Trigonal Y2CI2 from first principles

The starting structure is a calculated one from the Alexandria database (agm005811430).

HSE06+D3: hybrid DFT (VASP), gave the structure
r2SCAN+D3(BJ): meta-GGA DFT (our DFT code), relaxed for itself
PET-OMAD-S+D3(BJ): machine-learned potential, relaxed for itself
rSCAN: meta-GGA DFT (VASP), at the HSE06+D3 geometry

Computing times, on virtual CPUs of a shared AMD EPYC server
Method | k-points | One run
HSE06+D3 (VASP) | 4×4×4 | not given
r2SCAN+D3(BJ) (our DFT code) | 8×8×8 | 46 s on 1 CPU
rSCAN (VASP) | 8×8×8 | not given
HSEsol (VASP) | 4×4×4 | not given
PET-OMAD-S+D3(BJ) | n/a | under 1 s on 1 CPU
One run is the wall time to compute the 5-atom cell from scratch, at fixed geometry with those k-points, plus any analysis of its bands, orbitals and charges, which differs between methods. Semilocal runs correct the energies, forces and stresses of HSE06+D3 (VASP) for a coarse k-mesh, and a single run's time leaves them out.

Spin-orbit coupling is left out of the properties listed below, though the crystal holds I. The formation energy's elemental references include diamond-cubic C and the I2 molecule. HSE06+D3 (VASP): In tests on layered crystals, this functional mostly had a layer's own lattice within 1%, but put the layers 2 to 3% too far apart. The HSE06+D3 k-mesh is coarse, which can put its gap about 0.05 eV off.

Property | HSE06+D3 | r2SCAN+D3(BJ) | PET-OMAD-S+D3(BJ) | rSCAN
Band gap (eV) | 1.16 | 0.81 | n/a | 0.75
Formation energy (eV/atom) | n/a | −1.390 | −1.289 | n/a
Volume per atom (Å³) | 27.18 | 26.98 | 24.61 | n/a
Bulk modulus (GPa) | n/a | n/a | 43 | n/a
Harmonic-mean electron mass (m_e) | 0.491 | 0.501 | n/a | 0.489
Harmonic-mean hole mass (m_e) | 0.45 | 0.48 | n/a | 0.48

In HSE06+D3 the gap is indirect; the valence edge is mainly I p and C p; the conduction edge is mainly Y d. Local-orbital LDA in the program SIESTA disagrees on the band gap, giving 0.33 eV. LDA in the program Quantum ESPRESSO disagrees on the band gap, giving 0.36 eV.

At 0 K, rVV10 in our DFT code finds no imaginary vibration at the zone centre.

The crystal is trigonal (R-3m). Its primitive cell in extended XYZ format, in Å:
5
Lattice="3.3135 -1.9204 -0.29 3.3135 1.9204 -0.29 -3.4907 0 10.9827" pbc="T T T"
C 0 0 0
Y -1.395 0 9.491
Y 4.532 0 0.911
I 2.51 0 3.246
I 0.626 0 7.157

Y has 3 C at 2.57 and 3 I at 3.09 Å.